Relaxed structures: In5Al2N3As4

The amount of P in In5Al2N3As4 was varied, by putting it in place of one As atom (site 4 of 4) in cells of 42 and 14 atoms. In each cell the atoms and the lattice relaxed.

In5Al2N3As4 (R3m), relaxed in r2SCAN+D4:
{"group": "R3m", "cell": {"a": 3.865, "c": 67.262}, "sites": [["Al", "3a", 0, 0, 0.1843], ["Al", "3a", 0, 0, 0.7451], ["As", "3a", 0, 0, 0.1479], ["As", "3a", 0, 0, 0.4249], ["As", "3a", 0, 0, 0.7092], ["As", "3a", 0, 0, 0.8637], ["In", "3a", 0, 0, 0.0245], ["In", "3a", 0, 0, 0.3173], ["In", "3a", 0, 0, 0.4636], ["In", "3a", 0, 0, 0.6103], ["In", "3a", 0, 0, 0.9032], ["N", "3a", 0, 0, 0.2853], ["N", "3a", 0, 0, 0.5782], ["N", "3a", 0, 0, 0.9926]]}

P substituting for As (site 4 of 4) in In5Al2N3As4 (R3m), 8.33% P, relaxed in r2SCAN:
42
Lattice="-5.8125 -3.3558 0 0 -6.7116 0 1.9374 1.1186 22.4047" pbc="T T T"
In -3.839 -6.691 1.687
In -0.036 -6.691 1.687
In -1.937 -3.397 1.687
P -1.937 -5.593 2.83
As -3.875 -2.237 2.848
As 0 -2.237 2.848
Al -1.937 -5.593 5.18
Al -3.875 -2.237 5.263
Al 0 -2.237 5.263
As -1.937 -7.815 6.122
As -3.861 -4.482 6.122
As -0.013 -4.482 6.122
In -1.938 -7.821 8.728
In -3.867 -4.479 8.728
In -0.008 -4.479 8.728
As -3.881 -6.715 9.924
As -1.938 -3.349 9.924
As 0.006 -0.004 9.924
Al -3.876 -6.712 12.374
Al -1.938 -3.355 12.374
Al 0.001 -0.001 12.374
As -1.937 -5.593 13.236
As -3.875 -2.237 13.24
As 0 -2.237 13.24
In -1.937 -5.593 15.896
In -3.875 -2.237 15.898
In 0 -2.238 15.898
N -3.875 -4.475 16.465
N 0 -4.475 16.468
N -1.938 -1.118 16.465
In -3.875 -4.475 18.632
In 0 -4.475 18.635
In -1.938 -1.118 18.632
N -3.873 -6.711 19.197
N -1.939 -3.355 19.197
N 0 -0.002 19.197
In -3.871 -6.71 21.356
In -1.941 -3.354 21.356
In 0 -0.004 21.356
N -3.883 -8.944 21.937
N -1.93 -5.589 21.937
N 0 -2.246 21.937

P substituting for As (site 4 of 4) in In5Al2N3As4 (R3m), 8.33% P, relaxed in PBEsol:
42
Lattice="-5.7858 -3.3405 0 0.0001 -6.681 0 1.9285 1.1134 22.4239" pbc="T T T"
In -3.822 -6.661 1.667
In -0.035 -6.661 1.667
In -1.929 -3.381 1.667
P -1.929 -5.568 2.818
As -3.857 -2.227 2.846
As 0 -2.227 2.846
Al -1.927 -5.567 5.165
Al -3.856 -2.226 5.261
Al 0.001 -2.227 5.261
As -1.927 -7.774 6.132
As -3.839 -4.463 6.132
As -0.016 -4.463 6.133
In -1.929 -7.782 8.727
In -3.847 -4.46 8.727
In -0.011 -4.461 8.728
As -3.866 -6.686 9.938
As -1.929 -3.331 9.939
As 0.008 -0.006 9.939
Al -3.858 -6.682 12.391
Al -1.929 -3.339 12.391
Al 0.001 -0.001 12.391
As -1.928 -5.567 13.269
As -3.857 -2.227 13.274
As 0 -2.227 13.274
In -1.929 -5.568 15.926
In -3.858 -2.227 15.928
In 0 -2.227 15.928
N -3.857 -4.454 16.485
N 0 -4.454 16.488
N -1.929 -1.113 16.485
In -3.857 -4.454 18.651
In 0 -4.454 18.654
In -1.929 -1.113 18.651
N -3.856 -6.68 19.213
N -1.931 -3.339 19.212
N 0 -0.002 19.212
In -3.854 -6.679 21.368
In -1.933 -3.338 21.368
In 0 -0.004 21.368
N -3.864 -8.904 21.946
N -1.922 -5.564 21.946
N 0 -2.235 21.946

P substituting for As (site 4 of 4) in In5Al2N3As4 (R3m), 8.33% P, relaxed in r2SCAN+D4:
42
Lattice="-5.7918 -3.3439 0 0 -6.6877 0 1.9306 1.1146 22.3437" pbc="T T T"
In -3.826 -6.667 1.68
In -0.036 -6.667 1.68
In -1.931 -3.385 1.68
P -1.931 -5.573 2.823
As -3.861 -2.229 2.842
As 0 -2.229 2.842
Al -1.93 -5.573 5.165
Al -3.861 -2.229 5.248
Al 0 -2.229 5.248
As -1.93 -7.786 6.106
As -3.847 -4.466 6.106
As -0.014 -4.466 6.107
In -1.931 -7.793 8.703
In -3.853 -4.463 8.703
In -0.008 -4.463 8.703
As -3.868 -6.691 9.901
As -1.931 -3.337 9.901
As 0.006 -0.004 9.901
Al -3.862 -6.688 12.342
Al -1.931 -3.343 12.342
Al 0.001 -0.001 12.342
As -1.93 -5.573 13.204
As -3.861 -2.229 13.208
As 0 -2.229 13.208
In -1.93 -5.573 15.854
In -3.861 -2.229 15.856
In 0 -2.229 15.856
N -3.861 -4.459 16.419
N 0 -4.459 16.422
N -1.931 -1.114 16.419
In -3.861 -4.459 18.581
In 0 -4.459 18.585
In -1.931 -1.114 18.581
N -3.859 -6.687 19.143
N -1.932 -3.343 19.143
N 0 -0.002 19.143
In -3.857 -6.685 21.297
In -1.934 -3.342 21.297
In 0 -0.005 21.297
N -3.869 -8.913 21.873
N -1.923 -5.569 21.873
N 0 -2.238 21.873

P substituting for As (site 4 of 4) in In5Al2N3As4 (R3m), 8.33% P, relaxed in HSE06:
42
Lattice="-5.7998 -3.3485 0.0001 -0.0001 -6.6969 0 1.9331 1.1161 22.4148" pbc="T T T"
In -3.831 -6.676 1.683
In -0.035 -6.676 1.683
In -1.933 -3.389 1.683
P -1.933 -5.581 2.821
As -3.867 -2.232 2.843
As 0 -2.232 2.843
Al -1.934 -5.581 5.17
Al -3.867 -2.232 5.258
Al 0 -2.232 5.258
As -1.933 -7.796 6.126
As -3.852 -4.473 6.126
As -0.015 -4.473 6.126
In -1.933 -7.803 8.729
In -3.858 -4.47 8.729
In -0.008 -4.469 8.729
As -3.873 -6.701 9.928
As -1.933 -3.341 9.927
As 0.006 -0.004 9.927
Al -3.868 -6.698 12.377
Al -1.934 -3.347 12.377
Al 0.001 -0.001 12.377
As -1.933 -5.581 13.251
As -3.867 -2.232 13.255
As 0 -2.233 13.255
In -1.933 -5.581 15.907
In -3.867 -2.232 15.909
In 0 -2.233 15.909
N -3.866 -4.465 16.48
N 0 -4.465 16.483
N -1.933 -1.116 16.48
In -3.866 -4.465 18.64
In 0 -4.465 18.643
In -1.933 -1.116 18.64
N -3.865 -6.696 19.212
N -1.935 -3.347 19.212
N 0 -0.002 19.212
In -3.863 -6.695 21.363
In -1.937 -3.347 21.363
In 0 -0.004 21.363
N -3.874 -8.925 21.949
N -1.926 -5.576 21.949
N 0 -2.241 21.949

P substituting for As (site 4 of 4) in In5Al2N3As4 (R3m), 25% P, relaxed in r2SCAN:
14
Lattice="1.9311 3.3448 0 -3.8623 0 0 0 -2.2299 22.3116" pbc="T T T"
In 0 0 1.739
P -1.931 1.115 2.81
Al -1.931 1.115 5.142
As 0 2.23 6.043
In 0 2.23 8.639
As 0 0 9.858
Al 0 0 12.312
As -1.931 1.115 13.183
In -1.931 1.115 15.848
N -1.931 -1.115 16.413
In -1.931 -1.115 18.584
N 0 0 19.147
In 0 0 21.308
N -1.931 1.115 21.891

P substituting for As (site 4 of 4) in In5Al2N3As4 (R3m), 25% P, relaxed in PBEsol:
14
Lattice="1.9224 3.3298 0 -3.8449 0 0 0 -2.2199 22.3234" pbc="T T T"
In 0 0 1.723
P -1.922 1.11 2.801
Al -1.922 1.11 5.128
As 0 2.22 6.047
In 0 2.22 8.631
As 0 0 9.866
Al 0 0 12.324
As -1.922 1.11 13.212
In -1.922 1.11 15.874
N -1.922 -1.11 16.43
In -1.922 -1.11 18.6
N 0 0 19.158
In 0 0 21.317
N -1.922 1.11 21.895

P substituting for As (site 4 of 4) in In5Al2N3As4 (R3m), 25% P, relaxed in r2SCAN+D4:
14
Lattice="1.9244 3.3332 0 -3.8489 0 0 0 -2.2222 22.2515" pbc="T T T"
In 0 0 1.731
P -1.924 1.111 2.804
Al -1.924 1.111 5.128
As 0 2.222 6.028
In 0 2.222 8.615
As 0 0 9.835
Al 0 0 12.28
As -1.924 1.111 13.151
In -1.924 1.111 15.806
N -1.924 -1.111 16.367
In -1.924 -1.111 18.534
N 0 0 19.092
In 0 0 21.25
N -1.924 1.111 21.828

P substituting for As (site 4 of 4) in In5Al2N3As4 (R3m), 25% P, relaxed in HSE06:
14
Lattice="1.9275 3.3385 0 -3.855 0 0 0 -2.2257 22.3085" pbc="T T T"
In 0 0 1.737
P -1.927 1.113 2.803
Al -1.927 1.113 5.137
As 0 2.226 6.044
In 0 2.226 8.64
As 0 0 9.854
Al 0 0 12.304
As -1.927 1.113 13.187
In -1.927 1.113 15.843
N -1.927 -1.113 16.416
In -1.927 -1.113 18.579
N 0 0 19.15
In 0 0 21.304
N -1.927 1.113 21.891
